K2TeI6 (Fm-3m)

This crystal was built from Cs2TeI6 (Fm-3m) by replacing Cs by K.

r2SCAN: meta-GGA DFT (VASP), gave the structure
HSE06@PBE: hybrid DFT (GPAW), at the r2SCAN geometry
PBEsol: plane-wave DFT (GPAW), relaxed for itself

Computing times, on virtual CPUs of a shared Intel Xeon server
Method | k-points | One run
r2SCAN (VASP) | 4×4×4 | not given
PBEsol (GPAW) | 4×4×4 | 2.4 min on 2 CPUs
MS2 (VASP) | 4×4×4 | not given
HSE06@PBE (GPAW) | 2×2×2 | 69 s on 2 CPUs
One run is the wall time to compute the 9-atom cell from scratch, at fixed geometry with those k-points, plus any analysis of its bands, orbitals and charges, which differs between methods.

A machine-learned potential finds that this structure, once disturbed, distorts and gains at least 26 meV per atom. Spin-orbit coupling is left out of the properties listed below, though the crystal holds I and Te. The formation energy's elemental references include the I2 molecule.

The crystal is cubic (Fm-3m). Its primitive cell in fractional coordinates:
a, b, c = 8.271, 8.271, 8.271 Å; α, β, γ = 60°, 60°, 60°
Te 0 0 0
I 0.7484 0.7484 0.2516
I 0.2516 0.7484 0.7484
I 0.7484 0.2516 0.2516
I 0.7484 0.2516 0.7484
I 0.2516 0.7484 0.2516
I 0.2516 0.2516 0.7484
K 0.75 0.75 0.75
K 0.25 0.25 0.25

Te has 6 I at 2.94 Å.

Method | Band gap (eV) | Formation energy (eV/atom) | Volume per atom (Å³) | Harmonic-mean electron mass (m_e)
r2SCAN | 1.48 | −0.989 | 44.45 | 0.275
HSE06@PBE | 1.82 | n/a | n/a | n/a
PBEsol | 1.02 | −0.947 | 41.78 | 0.221

In r2SCAN the gap is indirect; the valence edge is mainly I p; the conduction edge is mainly Te p and I p.

A sample of this composition has been made, with a cell that fits P21/c (Zubaka et al., 2003).

At 0 K, the machine-learned potential MACE-MPA-0 finds it unstable, with imaginary vibration at the zone centre (down to 38i cm⁻¹).